Relaxed structures: U2N2Te

One point defect at a time was put into U2N2Te: N vacancy; U vacancy. The perfect cell has 30 atoms. In each cell the atoms and the lattice relaxed.

U2N2Te (P-3m1), spin-polarized, relaxed in rVV10:
{"group": "P-3m1", "cell": {"a": 3.909, "c": 7.49}, "sites": [["N", "2d", "1/3", "2/3", 0.6217], ["Te", "1a", 0, 0, 0], ["U", "2d", "1/3", "2/3", 0.3116]]}

A neutral N vacancy in U2N2Te (P-3m1), 30-atom cell, spin-polarized, relaxed in PBEsol:
{"group": "P31m", "cell": {"a": 6.639, "c": 14.374}, "sites": [["N", "1a", 0, 0, 0.8093], ["N", "2b", "1/3", "2/3", 0.3106], ["N", "2b", "1/3", "2/3", 0.809], ["N", "3c", 0, 0.3289, 0.1932], ["N", "3c", 0, 0.3337, 0.6893], ["Te", "3c", 0, 0.6665, 0.9999], ["Te", "3c", 0, 0.6706, 0.4995], ["U", "1a", 0, 0, 0.1517], ["U", "1a", 0, 0, 0.6543], ["U", "2b", "1/3", "2/3", 0.1547], ["U", "2b", "1/3", "2/3", 0.6533], ["U", "3c", 0, 0.3337, 0.8443], ["U", "3c", 0, 0.3449, 0.347]]}

A neutral N vacancy in U2N2Te (P-3m1), 30-atom cell, spin-polarized, relaxed in rVV10:
{"group": "P31m", "cell": {"a": 6.786, "c": 14.93}, "sites": [["N", "1a", 0, 0, 0.81], ["N", "2b", "1/3", "2/3", 0.3131], ["N", "2b", "1/3", "2/3", 0.8096], ["N", "3c", 0, 0.3292, 0.1931], ["N", "3c", 0, 0.3338, 0.6879], ["Te", "3c", 0, 0.6665, 0.9997], ["Te", "3c", 0, 0.6712, 0.4992], ["U", "1a", 0, 0, 0.1533], ["U", "1a", 0, 0, 0.6555], ["U", "2b", "1/3", "2/3", 0.1556], ["U", "2b", "1/3", "2/3", 0.6541], ["U", "3c", 0, 0.334, 0.8432], ["U", "3c", 0, 0.3452, 0.3457]]}

A neutral U vacancy in U2N2Te (P-3m1), 30-atom cell, spin-polarized, relaxed in PBEsol:
{"group": "P31m", "cell": {"a": 6.628, "c": 14.295}, "sites": [["N", "1a", 0, 0, 0.175], ["N", "1a", 0, 0, 0.6905], ["N", "2b", "1/3", "2/3", 0.1886], ["N", "2b", "1/3", "2/3", 0.6901], ["N", "3c", 0, 0.6188, 0.308], ["N", "3c", 0, 0.6665, 0.8102], ["Te", "3c", 0, 0.3245, 0.5002], ["Te", "3c", 0, 0.3346, 0.0013], ["U", "1a", 0, 0, 0.8457], ["U", "2b", "1/3", "2/3", 0.3486], ["U", "2b", "1/3", "2/3", 0.8457], ["U", "3c", 0, 0.6662, 0.6529], ["U", "3c", 0, 0.6707, 0.16]]}

A neutral U vacancy in U2N2Te (P-3m1), 30-atom cell, spin-polarized, relaxed in rVV10:
{"group": "P31m", "cell": {"a": 6.767, "c": 14.775}, "sites": [["N", "1a", 0, 0, 0.1779], ["N", "1a", 0, 0, 0.6891], ["N", "2b", "1/3", "2/3", 0.1872], ["N", "2b", "1/3", "2/3", 0.6884], ["N", "3c", 0, 0.6163, 0.3081], ["N", "3c", 0, 0.6666, 0.8108], ["Te", "3c", 0, 0.324, 0.5], ["Te", "3c", 0, 0.3345, 0.0012], ["U", "1a", 0, 0, 0.8447], ["U", "2b", "1/3", "2/3", 0.3483], ["U", "2b", "1/3", "2/3", 0.8445], ["U", "3c", 0, 0.6664, 0.653], ["U", "3c", 0, 0.6712, 0.1622]]}
